Relaxed structures: K2TaNbO6

Biaxial strain was applied to K2TaNbO6 in the (0001) plane. Positive strain is tensile. Indices refer to the conventional cell of the ordered crystal (R3m). On the cubic axes of the simpler crystal in which Ta and Nb aren't told apart, (0001) is of the type {111}. The atoms and the rest of the lattice relaxed, so that the only stress is the imposed one.

K2TaNbO6 (R3m), relaxed in rev-vdW-DF2 (VASP):
{"group": "R3m", "cell": {"a": 5.695, "c": 13.967}, "sites": [["K", "3a", 0, 0, 0.2537], ["K", "3a", 0, 0, 0.7536], ["Nb", "3a", 0, 0, 0.5004], ["O", "9b", 0.0014, 0.5007, 0.7577], ["O", "9b", 0.1673, 0.3347, 0.5917], ["Ta", "3a", 0, 0, 0.0006]]}

K2TaNbO6 (R3m), relaxed in PBE (SIESTA):
{"group": "R3m", "cell": {"a": 5.706, "c": 13.994}, "sites": [["K", "3a", 0, 0, 0.2533], ["K", "3a", 0, 0, 0.7532], ["Nb", "3a", 0, 0, 0.4986], ["O", "9b", 0.167, 0.3339, 0.092], ["O", "9b", 0.1673, 0.3347, 0.5922], ["Ta", "3a", 0, 0, 0.9988]]}

K2TaNbO6 (R3m), -0.75% biaxial strain in the (0001) plane, relaxed in LDA (GPAW) (doubtful):
{"group": "R3m", "cell": {"a": 5.539, "c": 13.766}, "sites": [["K", "3a", 0, 0, 0.2532], ["K", "3a", 0, 0, 0.7532], ["Nb", "3a", 0, 0, 0.4999], ["O", "9b", 0.0003, 0.5002, 0.7584], ["O", "9b", 0.0016, 0.5008, 0.2582], ["Ta", "3a", 0, 0, 0.0003]]}

K2TaNbO6 (R3m), -0.75% biaxial strain in the (0001) plane, relaxed in rev-vdW-DF2 (VASP):
{"group": "R3m", "cell": {"a": 5.652, "c": 14.038}, "sites": [["K", "3a", 0, 0, 0.2539], ["K", "3a", 0, 0, 0.7539], ["Nb", "3a", 0, 0, 0.5011], ["O", "9b", 0.0019, 0.5009, 0.7573], ["O", "9b", 0.167, 0.3341, 0.5914], ["Ta", "3a", 0, 0, 0.0013]]}

K2TaNbO6 (R3m), -0.75% biaxial strain in the (0001) plane, relaxed in PBE (SIESTA):
{"group": "R3m", "cell": {"a": 5.665, "c": 14.068}, "sites": [["K", "3a", 0, 0, 0.2533], ["K", "3a", 0, 0, 0.7533], ["Nb", "3a", 0, 0, 0.4991], ["O", "9b", 0, 0.5, 0.7585], ["O", "9b", 0.167, 0.3339, 0.592], ["Ta", "3a", 0, 0, 0.9992]]}

K2TaNbO6 (R3m), -1.5% biaxial strain in the (0001) plane, relaxed in LDA (GPAW) (doubtful):
{"group": "R3m", "cell": {"a": 5.497, "c": 13.848}, "sites": [["K", "3a", 0, 0, 0.2468], ["K", "3a", 0, 0, 0.7469], ["Nb", "3a", 0, 0, 0.5001], ["O", "9b", 0.1671, 0.3342, 0.5749], ["O", "9b", 0.1678, 0.3356, 0.0752], ["Ta", "3a", 0, 0, 0.9997]]}

K2TaNbO6 (R3m), -1.5% biaxial strain in the (0001) plane, relaxed in rev-vdW-DF2 (VASP):
{"group": "R3m", "cell": {"a": 5.61, "c": 14.118}, "sites": [["K", "3a", 0, 0, 0.254], ["K", "3a", 0, 0, 0.7541], ["Nb", "3a", 0, 0, 0.5017], ["O", "9b", 0.0022, 0.5011, 0.7571], ["O", "9b", 0.1668, 0.3336, 0.5912], ["Ta", "3a", 0, 0, 0.0018]]}

K2TaNbO6 (R3m), -1.5% biaxial strain in the (0001) plane, relaxed in PBE (SIESTA):
{"group": "R3m", "cell": {"a": 5.622, "c": 14.139}, "sites": [["K", "3a", 0, 0, 0.2535], ["K", "3a", 0, 0, 0.7536], ["Nb", "3a", 0, 0, 0.4997], ["O", "9b", 0.0002, 0.5001, 0.2584], ["O", "9b", 0.0007, 0.5003, 0.7582], ["Ta", "3a", 0, 0, 0.9998]]}

K2TaNbO6 (R3m), -2.25% biaxial strain in the (0001) plane, relaxed in LDA (GPAW) (doubtful):
{"group": "R3m", "cell": {"a": 5.455, "c": 13.937}, "sites": [["K", "3a", 0, 0, 0.2467], ["K", "3a", 0, 0, 0.7469], ["Nb", "3a", 0, 0, 0.4997], ["O", "9b", 0.1674, 0.3349, 0.575], ["O", "9b", 0.168, 0.3361, 0.0753], ["Ta", "3a", 0, 0, 0.9994]]}

K2TaNbO6 (R3m), -2.25% biaxial strain in the (0001) plane, relaxed in rev-vdW-DF2 (VASP):
{"group": "R3m", "cell": {"a": 5.567, "c": 14.203}, "sites": [["K", "3a", 0, 0, 0.2457], ["K", "3a", 0, 0, 0.7459], ["Nb", "3a", 0, 0, 0.4979], ["O", "9b", 0.1667, 0.3334, 0.0757], ["O", "9b", 0.1679, 0.3358, 0.5764], ["Ta", "3a", 0, 0, 0.9978]]}

K2TaNbO6 (R3m), -2.25% biaxial strain in the (0001) plane, relaxed in PBE (SIESTA):
{"group": "R3m", "cell": {"a": 5.58, "c": 14.208}, "sites": [["K", "3a", 0, 0, 0.2462], ["K", "3a", 0, 0, 0.7464], ["Nb", "3a", 0, 0, 0.4997], ["O", "9b", 0.1671, 0.3341, 0.0752], ["O", "9b", 0.1672, 0.3345, 0.5754], ["Ta", "3a", 0, 0, 0.9996]]}

K2TaNbO6 (R3m), -2.25% biaxial strain in the (0001) plane, other dimensions held, relaxed in LDA (VASP) (doubtful):
{"group": "R3m", "cell": {"a": 5.475, "c": 13.722}, "sites": [["K", "3a", 0, 0, 0.2555], ["K", "3a", 0, 0, 0.7557], ["Nb", "3a", 0, 0, 0.5056], ["O", "9b", 0.0005, 0.5003, 0.2556], ["O", "9b", 0.1669, 0.3338, 0.0891], ["Ta", "3a", 0, 0, 0.0056]]}

K2TaNbO6 (R3m), -2.25% biaxial strain in the (0001) plane, other dimensions held, relaxed in rev-vdW-DF2 (VASP):
{"group": "R3m", "cell": {"a": 5.567, "c": 13.965}, "sites": [["K", "3a", 0, 0, 0.2439], ["K", "3a", 0, 0, 0.744], ["Nb", "3a", 0, 0, 0.4932], ["O", "9b", 0.0017, 0.5008, 0.7445], ["O", "9b", 0.167, 0.334, 0.5786], ["Ta", "3a", 0, 0, 0.9932]]}

K2TaNbO6 (R3m), -2.25% biaxial strain in the (0001) plane, other dimensions held, relaxed in PBE (SIESTA):
{"group": "R3m", "cell": {"a": 5.58, "c": 14.006}, "sites": [["K", "3a", 0, 0, 0.2434], ["K", "3a", 0, 0, 0.7435], ["Nb", "3a", 0, 0, 0.4915], ["O", "9b", 0.0005, 0.5002, 0.2457], ["O", "9b", 0.0009, 0.5004, 0.7455], ["Ta", "3a", 0, 0, 0.9915]]}
